Computed properties of Y2ZrN3 (P-3m1)

The starting structure is a calculated one from the Open Quantum Materials Database.

How was it computed?
Our DFT code relaxed the cell in r2SCAN, with our DFT code's soft PAW datasets, plane waves to 500 eV, Gaussian smearing of 0.1 eV. A copy was also relaxed with the hybrid HSE06 (our DFT code).

Computing times, on virtual CPUs of a shared AMD EPYC server
Method | k-points | One run
r2SCAN (our DFT code) | 12×12×4 | 35 s on 1 CPU
r2SCAN+SOC (our DFT code) | 12×12×4 | 73 s on 1 CPU
mBEEF (VASP) | 12×12×4 | not given
HSE06 (our DFT code) | 10×10×3 | 45 s on 2 CPUs
One run is the wall time to compute the 6-atom cell from scratch, at fixed geometry with those k-points, plus any analysis of its bands, orbitals and charges, which differs between methods.

The plasma energy is the unscreened one, from the bands' slopes on the Fermi surface, which was sampled on a fine grid of its own, and not on the k-mesh. It is not the plasmon's energy, which is shifted by transitions between bands. Among metals that have been measured, Drude fits to optical data mostly come within 10% of such values for simple and noble metals. They are up to about 40% lower for transition metals and their compounds, and lower still for strongly correlated ones. The mean over directions is a root mean square. The resistivity is only the part that phonons cause in a perfect, ordered crystal, by the Boltzmann equation with harmonic phonons and no thermal expansion. In tests, half of 74 compounds measured 1.1 to 2 times r2SCAN's value, or 1.2 to 2.1 times PBEsol's, in part from their defects. A quarter measured more, carbides often several times as much, and a few about a third less than was computed. The mean over directions is the inverse of the mean conductivity, and is near a polycrystal's value. HSE06 tends to make a metal's bands too wide and its moments too large, so a GGA is often nearer to measurement.

Where are the atoms?
Trigonal, P-3m1 (No. 164), with a = 3.367 Å, c = 8.319 Å
N 1b (0, 0, 1/2), 2d (2/3, 1/3, 0.151)
Y 2d (1/3, 2/3, 0.331)
Zr 1a (0, 0, 0)

What does the calculation predict?
Property | Method and value
Formation energy (eV/atom) | r2SCAN gives −1.985, HSE06 gives −1.854
Volume per atom (Å³) | r2SCAN gives 13.61, HSE06 gives 13.45
Resistivity from phonons at 300 K (mean over directions), in μΩ cm | r2SCAN gives 21.1
Drude plasma energy (mean over directions), in eV | r2SCAN gives 4.68

It has no band gap in r2SCAN, and the states at the Fermi level are mainly Zr d and Y d. It has none in HSE06 either.

What is known of its stability?
At 0 K, r2SCAN finds no imaginary vibration in a supercell of 192 atoms.